Relaxed structures: TlGaSeTe

Shear strain was applied to TlGaSeTe between [1-100] and [0001]. The strain is the decrease of the right angle between them, in hundredths of a radian. Only the atoms relaxed in the strained cells.

TlGaSeTe (R3m), relaxed in PBE+D3(BJ) (GPAW):
{"group": "R3m", "cell": {"a": 4.084, "c": 24.545}, "sites": [["Ga", "3a", 0, 0, 0.8844], ["Se", "3a", 0, 0, 0.1757], ["Te", "3a", 0, 0, 0.3907], ["Tl", "3a", 0, 0, 0.9916]]}

TlGaSeTe (R3m), +1.2% shear strain between [1-100] and [0001], relaxed in PBE+D3(BJ) (GPAW):
{"group": "Cm", "cell": {"a": 7.073, "b": 4.084, "c": 8.489, "beta": 105.44}, "sites": [["Ga", "2a", 0.3852, 0.5, 0.6531], ["Se", "2a", 0.1779, 0, 0.5272], ["Te", "2a", 0.3878, 0, 0.1719], ["Tl", "2a", 0.4914, 0.5, 0.9747]]}

TlGaSeTe (R3m), +2.4% shear strain between [1-100] and [0001], relaxed in PBE+D3(BJ) (GPAW):
{"group": "Cm", "cell": {"a": 7.073, "b": 4.084, "c": 8.462, "beta": 104.8}, "sites": [["Ga", "2a", 0.3859, 0.5, 0.6531], ["Se", "2a", 0.1801, 0, 0.5272], ["Te", "2a", 0.3852, 0, 0.1719], ["Tl", "2a", 0.4912, 0.5, 0.9746]]}

TlGaSeTe (R3m), +3.6% shear strain between [1-100] and [0001], relaxed in PBE+D3(BJ) (GPAW):
{"group": "Cm", "cell": {"a": 7.074, "b": 4.084, "c": 8.435, "beta": 104.16}, "sites": [["Ga", "2a", 0.3865, 0.5, 0.6531], ["Se", "2a", 0.1821, 0, 0.5273], ["Te", "2a", 0.3827, 0, 0.1718], ["Tl", "2a", 0.4911, 0.5, 0.9746]]}
